Hf2VC3 (P2/m)

The starting structure is that of HfC (Fm-3m), with 1/3 of the Hf replaced by V in one ordered arrangement.

How was it computed?
The geometry is from r2SCAN (VASP, 520 eV cutoff) under symmetry constraints. Values from PBE (VASP) and the machine-learned potential PET-OMAD-S follow a separate relaxation.

Computing times, on virtual CPUs of a shared server
Method | k-points | One run
r2SCAN (VASP) | 6×10×4 | not given
r2SCAN (GPAW) | 6×10×4 | 5.2 min on 8 CPUs
PBE (VASP) | 6×10×4 | not given
PET-OMAD-S | n/a | under 1 s on 1 CPU
One run is the wall time to compute the 12-atom cell from scratch, at fixed geometry with those k-points, plus any analysis of its bands, orbitals and charges, which differs between methods.

The density of states is a broadened average over interpolated bands, and can be 20% or more from the value at the Fermi level itself. The formation energy's elemental references include diamond-cubic C.

Where are the atoms?
data_Hf2VC3
_symmetry_space_group_name_H-M 'P2/m'
_symmetry_Int_Tables_number 10
_cell_length_a 5.491
_cell_length_b 3.185
_cell_length_c 7.767
_cell_angle_alpha 90
_cell_angle_beta 90.18
_cell_angle_gamma 90
loop_
_atom_site_label
_atom_site_fract_x
_atom_site_fract_y
_atom_site_fract_z
C1 0.3246 0 0.1774
C2 0.1581 0.5 0.8277
C3 0 0 0.5
C4 0.5 0.5 0.5
V1 0.1656 0.5 0.3397
Hf1 0 0 0
Hf2 0.5 0.5 0
Hf3 0.3305 0 0.6622

What does the calculation predict?
Property | Method and value
Formation energy (eV/atom) | r2SCAN gives −0.861, PBE gives −0.723, PET-OMAD-S gives −0.757
Bulk modulus (GPa) | PET-OMAD-S gives 260
Density of states within 0.4 eV of E_F (states/eV per atom) | r2SCAN gives 0.32, PBE gives 0.35

What is known of its stability?
At 0 K, PET-OMAD-S finds no imaginary vibration in a supercell of 48 atoms.